Relaxed structures: In4Se3S

One point defect at a time was put into In4Se3S: S vacancy; S-on-Se antisite (site 1 of 3); S-on-Se antisite (site 3 of 3). The perfect cell has 32 atoms. Its lattice was held, and the atoms relaxed.

In4Se3S (P3m1), relaxed in PBE+D3(BJ) (GPAW):
{"group": "P3m1", "cell": {"a": 3.983, "c": 16.557}, "sites": [["In", "1a", 0, 0, 0.6639], ["In", "1a", 0, 0, 0.8315], ["In", "1c", "2/3", "1/3", 0.1711], ["In", "1c", "2/3", "1/3", 0.3391], ["S", "1a", 0, 0, 0.4066], ["Se", "1a", 0, 0, 0.0922], ["Se", "1c", "2/3", "1/3", 0.5852], ["Se", "1c", "2/3", "1/3", 0.9105]]}

A neutral S vacancy in In4Se3S (P3m1), 32-atom cell, relaxed in PBE+D3(BJ) (GPAW):
{"group": "P3m1", "cell": {"a": 7.966, "c": 16.557}, "sites": [["In", "1a", 0, 0, 0.1693], ["In", "1a", 0, 0, 0.337], ["In", "1b", "1/3", "2/3", 0.6571], ["In", "1b", "1/3", "2/3", 0.8244], ["In", "3d", 0.3015, 0.1507, 0.6538], ["In", "3d", 0.3247, 0.1624, 0.8256], ["In", "3d", 0.5002, 0.0005, 0.1718], ["In", "3d", 0.5003, 0.0006, 0.3403], ["S", "3d", 0.5015, 0.003, 0.5942], ["Se", "1a", 0, 0, 0.9115], ["Se", "1b", "1/3", "2/3", 0.0926], ["Se", "1b", "1/3", "2/3", 0.418], ["Se", "3d", 0.3297, 0.1648, 0.4189], ["Se", "3d", 0.3349, 0.1675, 0.0918], ["Se", "3d", 0.5005, 0.0009, 0.9026]]}

A neutral S-on-Se antisite (site 1 of 3) in In4Se3S (P3m1), 32-atom cell, relaxed in PBE+D3(BJ) (GPAW):
{"group": "P3m1", "cell": {"a": 7.966, "c": 16.557}, "sites": [["In", "1a", 0, 0, 0.66], ["In", "1a", 0, 0, 0.8282], ["In", "1c", "2/3", "1/3", 0.169], ["In", "1c", "2/3", "1/3", 0.3365], ["In", "3d", 0.0002, 0.5001, 0.8286], ["In", "3d", 0.0004, 0.5002, 0.6605], ["In", "3d", 0.1648, 0.3295, 0.3377], ["In", "3d", 0.1662, 0.3325, 0.1698], ["S", "1a", 0, 0, 0.4066], ["S", "1c", "2/3", "1/3", 0.5935], ["S", "3d", 0.1666, 0.3332, 0.5927], ["Se", "1a", 0, 0, 0.09], ["Se", "1c", "2/3", "1/3", 0.9075], ["Se", "3d", 0.0007, 0.5004, 0.0906], ["Se", "3d", 0.1665, 0.333, 0.9075], ["Se", "3d", 0.5002, 0.0004, 0.4156]]}

A neutral S-on-Se antisite (site 3 of 3) in In4Se3S (P3m1), 32-atom cell, relaxed in PBE+D3(BJ) (GPAW):
{"group": "P3m1", "cell": {"a": 7.966, "c": 16.557}, "sites": [["In", "1a", 0, 0, 0.6612], ["In", "1a", 0, 0, 0.8294], ["In", "1c", "2/3", "1/3", 0.1682], ["In", "1c", "2/3", "1/3", 0.3357], ["In", "3d", 0.0003, 0.5001, 0.6613], ["In", "3d", 0.0006, 0.5003, 0.8294], ["In", "3d", 0.1647, 0.3295, 0.1671], ["In", "3d", 0.1662, 0.3325, 0.335], ["S", "1a", 0, 0, 0.0978], ["S", "1c", "2/3", "1/3", 0.5938], ["S", "3d", 0.1666, 0.3333, 0.5936], ["Se", "1a", 0, 0, 0.4143], ["Se", "1c", "2/3", "1/3", 0.9077], ["Se", "3d", 0.0007, 0.5003, 0.4137], ["Se", "3d", 0.1664, 0.3329, 0.9085], ["Se", "3d", 0.5002, 0.0004, 0.0888]]}
